Relaxed structures: Si

A uniaxial stress strained pure Si along [11-20]. Positive strain is tensile. The atoms and the rest of the lattice relaxed, so that the only stress is the imposed one.

Si (P63/mmc), relaxed in MS2 (GPAW):
{"group": "P6_3/mmc", "cell": {"a": 3.83, "c": 6.327}, "sites": [["Si", "4f", "1/3", "2/3", 0.0629]]}

Si (P63/mmc), +0.5% uniaxial strain along [11-20], relaxed in r2SCAN (VASP):
{"group": "Cmcm", "cell": {"a": 3.848, "b": 6.624, "c": 6.333}, "sites": [["Si", "8f", 0, 0.333, 0.5629]]}

Si (P63/mmc), +0.5% uniaxial strain along [11-20], relaxed in PBEsol (Quantum ESPRESSO):
{"group": "Cmcm", "cell": {"a": 3.843, "b": 6.615, "c": 6.318}, "sites": [["Si", "8f", 0, 0.333, 0.5628]]}

Si (P63/mmc), +0.5% uniaxial strain along [11-20], relaxed in PBE (GPAW):
{"group": "Cmcm", "cell": {"a": 3.875, "b": 6.669, "c": 6.367}, "sites": [["Si", "8f", 0, 0.333, 0.5628]]}

Si (P63/mmc), +0.5% uniaxial strain along [11-20], relaxed in MS2 (GPAW):
{"group": "Cmcm", "cell": {"a": 3.849, "b": 6.625, "c": 6.323}, "sites": [["Si", "8f", 0, 0.333, 0.5628]]}

Si (P63/mmc), +1% uniaxial strain along [11-20], relaxed in r2SCAN (VASP):
{"group": "Cmcm", "cell": {"a": 3.868, "b": 6.616, "c": 6.329}, "sites": [["Si", "8f", 0, 0.3328, 0.5628]]}

Si (P63/mmc), +1% uniaxial strain along [11-20], relaxed in PBEsol (Quantum ESPRESSO):
{"group": "Cmcm", "cell": {"a": 3.862, "b": 6.606, "c": 6.314}, "sites": [["Si", "8f", 0, 0.3327, 0.5627]]}

Si (P63/mmc), +1% uniaxial strain along [11-20], relaxed in PBE (GPAW):
{"group": "Cmcm", "cell": {"a": 3.894, "b": 6.661, "c": 6.363}, "sites": [["Si", "8f", 0, 0.3327, 0.5626]]}

Si (P63/mmc), +1% uniaxial strain along [11-20], relaxed in MS2 (GPAW):
{"group": "Cmcm", "cell": {"a": 3.868, "b": 6.617, "c": 6.319}, "sites": [["Si", "8f", 0, 0.3327, 0.5626]]}

Si (P63/mmc), +1.5% uniaxial strain along [11-20], relaxed in r2SCAN (VASP):
{"group": "Cmcm", "cell": {"a": 3.887, "b": 6.608, "c": 6.325}, "sites": [["Si", "8f", 0, 0.3325, 0.5626]]}

Si (P63/mmc), +1.5% uniaxial strain along [11-20], relaxed in PBEsol (Quantum ESPRESSO):
{"group": "Cmcm", "cell": {"a": 3.881, "b": 6.597, "c": 6.31}, "sites": [["Si", "8f", 0, 0.3324, 0.5625]]}

Si (P63/mmc), +1.5% uniaxial strain along [11-20], relaxed in PBE (GPAW):
{"group": "Cmcm", "cell": {"a": 3.913, "b": 6.653, "c": 6.36}, "sites": [["Si", "8f", 0, 0.3325, 0.5625]]}

Si (P63/mmc), +1.5% uniaxial strain along [11-20], relaxed in MS2 (GPAW):
{"group": "Cmcm", "cell": {"a": 3.887, "b": 6.609, "c": 6.315}, "sites": [["Si", "8f", 0, 0.3324, 0.5624]]}

Si (P63/mmc), +1.5% uniaxial strain along [11-20], other dimensions held, relaxed in r2SCAN (VASP):
{"group": "Cmcm", "cell": {"a": 3.887, "b": 6.632, "c": 6.336}, "sites": [["Si", "8f", 0, 0.3326, 0.5626]]}

Si (P63/mmc), +1.5% uniaxial strain along [11-20], other dimensions held, relaxed in PBEsol (Quantum ESPRESSO):
{"group": "Cmcm", "cell": {"a": 3.881, "b": 6.623, "c": 6.323}, "sites": [["Si", "8f", 0, 0.3326, 0.5625]]}

Si (P63/mmc), +1.5% uniaxial strain along [11-20], other dimensions held, relaxed in PBE (GPAW):
{"group": "Cmcm", "cell": {"a": 3.913, "b": 6.677, "c": 6.371}, "sites": [["Si", "8f", 0, 0.3326, 0.5625]]}

Si (P63/mmc), +1.5% uniaxial strain along [11-20], other dimensions held, relaxed in MS2 (GPAW):
{"group": "Cmcm", "cell": {"a": 3.887, "b": 6.633, "c": 6.327}, "sites": [["Si", "8f", 0, 0.3326, 0.5624]]}
